Relaxed structures: ScPt6Ag

Biaxial strain was applied to ScPt6Ag in the (001) plane. Positive strain is tensile. The atoms and the rest of the lattice relaxed, so that the only stress is the imposed one.

ScPt6Ag (P4/mmm), relaxed in r2SCAN-L (VASP):
{"group": "P4/mmm", "cell": {"a": 3.998, "c": 8.058}, "sites": [["Ag", "1b", 0, 0, 0.5], ["Pt", "1c", 0.5, 0.5, 0], ["Pt", "1d", 0.5, 0.5, 0.5], ["Pt", "4i", 0, 0.5, 0.2468], ["Sc", "1a", 0, 0, 0]]}

ScPt6Ag (P4/mmm), relaxed in LDA (SIESTA):
{"group": "P4/mmm", "cell": {"a": 3.903, "c": 7.885}, "sites": [["Ag", "1b", 0, 0, 0.5], ["Pt", "1c", 0.5, 0.5, 0], ["Pt", "1d", 0.5, 0.5, 0.5], ["Pt", "4i", 0, 0.5, 0.2472], ["Sc", "1a", 0, 0, 0]]}

ScPt6Ag (P4/mmm), -0.8% biaxial strain in the (001) plane, relaxed in r2SCAN (our DFT code):
{"group": "P4/mmm", "cell": {"a": 3.933, "c": 8.07}, "sites": [["Ag", "1b", 0, 0, 0.5], ["Pt", "1c", 0.5, 0.5, 0], ["Pt", "1d", 0.5, 0.5, 0.5], ["Pt", "4i", 0, 0.5, 0.2471], ["Sc", "1a", 0, 0, 0]]}

ScPt6Ag (P4/mmm), -0.8% biaxial strain in the (001) plane, relaxed in PBEsol (our DFT code):
{"group": "P4/mmm", "cell": {"a": 3.903, "c": 8.021}, "sites": [["Ag", "1b", 0, 0, 0.5], ["Pt", "1c", 0.5, 0.5, 0], ["Pt", "1d", 0.5, 0.5, 0.5], ["Pt", "4i", 0, 0.5, 0.2474], ["Sc", "1a", 0, 0, 0]]}

ScPt6Ag (P4/mmm), -0.8% biaxial strain in the (001) plane, relaxed in r2SCAN+SOC (our DFT code):
{"group": "P4/mmm", "cell": {"a": 3.931, "c": 8.066}, "sites": [["Ag", "1b", 0, 0, 0.5], ["Pt", "1c", 0.5, 0.5, 0], ["Pt", "1d", 0.5, 0.5, 0.5], ["Pt", "4i", 0, 0.5, 0.2474], ["Sc", "1a", 0, 0, 0]]}

ScPt6Ag (P4/mmm), -0.8% biaxial strain in the (001) plane, relaxed in r2SCAN-L (VASP):
{"group": "P4/mmm", "cell": {"a": 3.966, "c": 8.133}, "sites": [["Ag", "1b", 0, 0, 0.5], ["Pt", "1c", 0.5, 0.5, 0], ["Pt", "1d", 0.5, 0.5, 0.5], ["Pt", "4i", 0, 0.5, 0.2467], ["Sc", "1a", 0, 0, 0]]}

ScPt6Ag (P4/mmm), -0.8% biaxial strain in the (001) plane, relaxed in HSE06 (our DFT code):
{"group": "P4/mmm", "cell": {"a": 3.918, "c": 8.074}, "sites": [["Ag", "1b", 0, 0, 0.5], ["Pt", "1c", 0.5, 0.5, 0], ["Pt", "1d", 0.5, 0.5, 0.5], ["Pt", "4i", 0, 0.5, 0.2468], ["Sc", "1a", 0, 0, 0]]}

ScPt6Ag (P4/mmm), -0.8% biaxial strain in the (001) plane, relaxed in LDA (SIESTA):
{"group": "P4/mmm", "cell": {"a": 3.871, "c": 7.96}, "sites": [["Ag", "1b", 0, 0, 0.5], ["Pt", "1c", 0.5, 0.5, 0], ["Pt", "1d", 0.5, 0.5, 0.5], ["Pt", "4i", 0, 0.5, 0.247], ["Sc", "1a", 0, 0, 0]]}

ScPt6Ag (P4/mmm), +0.8% biaxial strain in the (001) plane, relaxed in r2SCAN (our DFT code):
{"group": "P4/mmm", "cell": {"a": 3.997, "c": 7.921}, "sites": [["Ag", "1b", 0, 0, 0.5], ["Pt", "1c", 0.5, 0.5, 0], ["Pt", "1d", 0.5, 0.5, 0.5], ["Pt", "4i", 0, 0.5, 0.2475], ["Sc", "1a", 0, 0, 0]]}

ScPt6Ag (P4/mmm), +0.8% biaxial strain in the (001) plane, relaxed in PBEsol (our DFT code):
{"group": "P4/mmm", "cell": {"a": 3.966, "c": 7.875}, "sites": [["Ag", "1b", 0, 0, 0.5], ["Pt", "1c", 0.5, 0.5, 0], ["Pt", "1d", 0.5, 0.5, 0.5], ["Pt", "4i", 0, 0.5, 0.2478], ["Sc", "1a", 0, 0, 0]]}

ScPt6Ag (P4/mmm), +0.8% biaxial strain in the (001) plane, relaxed in r2SCAN+SOC (our DFT code):
{"group": "P4/mmm", "cell": {"a": 3.994, "c": 7.915}, "sites": [["Ag", "1b", 0, 0, 0.5], ["Pt", "1c", 0.5, 0.5, 0], ["Pt", "1d", 0.5, 0.5, 0.5], ["Pt", "4i", 0, 0.5, 0.2479], ["Sc", "1a", 0, 0, 0]]}

ScPt6Ag (P4/mmm), +0.8% biaxial strain in the (001) plane, relaxed in r2SCAN-L (VASP):
{"group": "P4/mmm", "cell": {"a": 4.03, "c": 7.981}, "sites": [["Ag", "1b", 0, 0, 0.5], ["Pt", "1c", 0.5, 0.5, 0], ["Pt", "1d", 0.5, 0.5, 0.5], ["Pt", "4i", 0, 0.5, 0.247], ["Sc", "1a", 0, 0, 0]]}

ScPt6Ag (P4/mmm), +0.8% biaxial strain in the (001) plane, relaxed in HSE06 (our DFT code):
{"group": "P4/mmm", "cell": {"a": 3.981, "c": 7.927}, "sites": [["Ag", "1b", 0, 0, 0.5], ["Pt", "1c", 0.5, 0.5, 0], ["Pt", "1d", 0.5, 0.5, 0.5], ["Pt", "4i", 0, 0.5, 0.2472], ["Sc", "1a", 0, 0, 0]]}

ScPt6Ag (P4/mmm), +0.8% biaxial strain in the (001) plane, relaxed in LDA (SIESTA):
{"group": "P4/mmm", "cell": {"a": 3.934, "c": 7.809}, "sites": [["Ag", "1b", 0, 0, 0.5], ["Pt", "1c", 0.5, 0.5, 0], ["Pt", "1d", 0.5, 0.5, 0.5], ["Pt", "4i", 0, 0.5, 0.2474], ["Sc", "1a", 0, 0, 0]]}

ScPt6Ag (P4/mmm), +1.6% biaxial strain in the (001) plane, relaxed in r2SCAN (our DFT code):
{"group": "P4/mmm", "cell": {"a": 4.028, "c": 7.846}, "sites": [["Ag", "1b", 0, 0, 0.5], ["Pt", "1c", 0.5, 0.5, 0], ["Pt", "1d", 0.5, 0.5, 0.5], ["Pt", "4i", 0, 0.5, 0.2477], ["Sc", "1a", 0, 0, 0]]}

ScPt6Ag (P4/mmm), +1.6% biaxial strain in the (001) plane, relaxed in PBEsol (our DFT code):
{"group": "P4/mmm", "cell": {"a": 3.998, "c": 7.8}, "sites": [["Ag", "1b", 0, 0, 0.5], ["Pt", "1c", 0.5, 0.5, 0], ["Pt", "1d", 0.5, 0.5, 0.5], ["Pt", "4i", 0, 0.5, 0.2481], ["Sc", "1a", 0, 0, 0]]}

ScPt6Ag (P4/mmm), +1.6% biaxial strain in the (001) plane, relaxed in r2SCAN+SOC (our DFT code):
{"group": "P4/mmm", "cell": {"a": 4.026, "c": 7.839}, "sites": [["Ag", "1b", 0, 0, 0.5], ["Pt", "1c", 0.5, 0.5, 0], ["Pt", "1d", 0.5, 0.5, 0.5], ["Pt", "4i", 0, 0.5, 0.2482], ["Sc", "1a", 0, 0, 0]]}

ScPt6Ag (P4/mmm), +1.6% biaxial strain in the (001) plane, relaxed in r2SCAN-L (VASP):
{"group": "P4/mmm", "cell": {"a": 4.062, "c": 7.903}, "sites": [["Ag", "1b", 0, 0, 0.5], ["Pt", "1c", 0.5, 0.5, 0], ["Pt", "1d", 0.5, 0.5, 0.5], ["Pt", "4i", 0, 0.5, 0.2472], ["Sc", "1a", 0, 0, 0]]}

ScPt6Ag (P4/mmm), +1.6% biaxial strain in the (001) plane, relaxed in HSE06 (our DFT code):
{"group": "P4/mmm", "cell": {"a": 4.013, "c": 7.849}, "sites": [["Ag", "1b", 0, 0, 0.5], ["Pt", "1c", 0.5, 0.5, 0], ["Pt", "1d", 0.5, 0.5, 0.5], ["Pt", "4i", 0, 0.5, 0.2473], ["Sc", "1a", 0, 0, 0]]}

ScPt6Ag (P4/mmm), +1.6% biaxial strain in the (001) plane, relaxed in LDA (SIESTA):
{"group": "P4/mmm", "cell": {"a": 3.965, "c": 7.732}, "sites": [["Ag", "1b", 0, 0, 0.5], ["Pt", "1c", 0.5, 0.5, 0], ["Pt", "1d", 0.5, 0.5, 0.5], ["Pt", "4i", 0, 0.5, 0.2477], ["Sc", "1a", 0, 0, 0]]}

ScPt6Ag (P4/mmm), +1.6% biaxial strain in the (001) plane, other dimensions held, relaxed in r2SCAN (our DFT code):
{"group": "P4/mmm", "cell": {"a": 4.028, "c": 7.995}, "sites": [["Ag", "1b", 0, 0, 0.5], ["Pt", "1c", 0.5, 0.5, 0], ["Pt", "1d", 0.5, 0.5, 0.5], ["Pt", "4i", 0, 0.5, 0.2472], ["Sc", "1a", 0, 0, 0]]}

ScPt6Ag (P4/mmm), +1.6% biaxial strain in the (001) plane, other dimensions held, relaxed in PBEsol (our DFT code):
{"group": "P4/mmm", "cell": {"a": 3.998, "c": 7.947}, "sites": [["Ag", "1b", 0, 0, 0.5], ["Pt", "1c", 0.5, 0.5, 0], ["Pt", "1d", 0.5, 0.5, 0.5], ["Pt", "4i", 0, 0.5, 0.2477], ["Sc", "1a", 0, 0, 0]]}

ScPt6Ag (P4/mmm), +1.6% biaxial strain in the (001) plane, other dimensions held, relaxed in r2SCAN+SOC (our DFT code):
{"group": "P4/mmm", "cell": {"a": 4.026, "c": 7.991}, "sites": [["Ag", "1b", 0, 0, 0.5], ["Pt", "1c", 0.5, 0.5, 0], ["Pt", "1d", 0.5, 0.5, 0.5], ["Pt", "4i", 0, 0.5, 0.2477], ["Sc", "1a", 0, 0, 0]]}

ScPt6Ag (P4/mmm), +1.6% biaxial strain in the (001) plane, other dimensions held, relaxed in r2SCAN-L (VASP):
{"group": "P4/mmm", "cell": {"a": 4.062, "c": 8.058}, "sites": [["Ag", "1b", 0, 0, 0.5], ["Pt", "1c", 0.5, 0.5, 0], ["Pt", "1d", 0.5, 0.5, 0.5], ["Pt", "4i", 0, 0.5, 0.2466], ["Sc", "1a", 0, 0, 0]]}

ScPt6Ag (P4/mmm), +1.6% biaxial strain in the (001) plane, other dimensions held, relaxed in HSE06 (our DFT code):
{"group": "P4/mmm", "cell": {"a": 4.013, "c": 8.002}, "sites": [["Ag", "1b", 0, 0, 0.5], ["Pt", "1c", 0.5, 0.5, 0], ["Pt", "1d", 0.5, 0.5, 0.5], ["Pt", "4i", 0, 0.5, 0.2469], ["Sc", "1a", 0, 0, 0]]}

ScPt6Ag (P4/mmm), +1.6% biaxial strain in the (001) plane, other dimensions held, relaxed in LDA (SIESTA):
{"group": "P4/mmm", "cell": {"a": 3.965, "c": 7.884}, "sites": [["Ag", "1b", 0, 0, 0.5], ["Pt", "1c", 0.5, 0.5, 0], ["Pt", "1d", 0.5, 0.5, 0.5], ["Pt", "4i", 0, 0.5, 0.2473], ["Sc", "1a", 0, 0, 0]]}
